Relaxed structures: Li2ScTa

A uniaxial stress strained Li2ScTa along [100]. Positive strain is tensile. Indices refer to the conventional cell of the ordered crystal (Pmm2). On the hexagonal axes of the simpler crystal in which Sc and Ta aren't told apart, [100] is of the type <11-20>. The atoms and the rest of the lattice relaxed, so that the only stress is the imposed one.

Li2ScTa (Pmm2), -0.75% uniaxial strain along [100], relaxed in LDA (VASP):
{"group": "Pmm2", "cell": {"a": 2.697, "b": 5.228, "c": 5.03}, "sites": [["Li", "1b", 0, 0.5, 0.6682], ["Li", "1d", 0.5, 0.5, 0.2039], ["Sc", "1a", 0, 0, 0.9803], ["Ta", "1c", 0.5, 0, 0.481]]}

Li2ScTa (Pmm2), +0.75% uniaxial strain along [100], relaxed in LDA (VASP):
{"group": "Pmm2", "cell": {"a": 2.738, "b": 5.23, "c": 4.985}, "sites": [["Li", "1b", 0, 0.5, 0.6643], ["Li", "1d", 0.5, 0.5, 0.2006], ["Sc", "1a", 0, 0, 0.9841], ["Ta", "1c", 0.5, 0, 0.4843]]}

Li2ScTa (Pmm2), +1.5% uniaxial strain along [100], relaxed in LDA (VASP):
{"group": "Pmm2", "cell": {"a": 2.758, "b": 5.23, "c": 4.961}, "sites": [["Li", "1b", 0, 0.5, 0.6622], ["Li", "1d", 0.5, 0.5, 0.1985], ["Sc", "1a", 0, 0, 0.9863], ["Ta", "1c", 0.5, 0, 0.4863]]}

Li2ScTa (Pmm2), +1.5% uniaxial strain along [100], other dimensions held, relaxed in LDA (VASP):
{"group": "Pmm2", "cell": {"a": 2.758, "b": 5.229, "c": 5.008}, "sites": [["Li", "1b", 0, 0.5, 0.6633], ["Li", "1d", 0.5, 0.5, 0.2005], ["Sc", "1a", 0, 0, 0.9847], ["Ta", "1c", 0.5, 0, 0.4848]]}
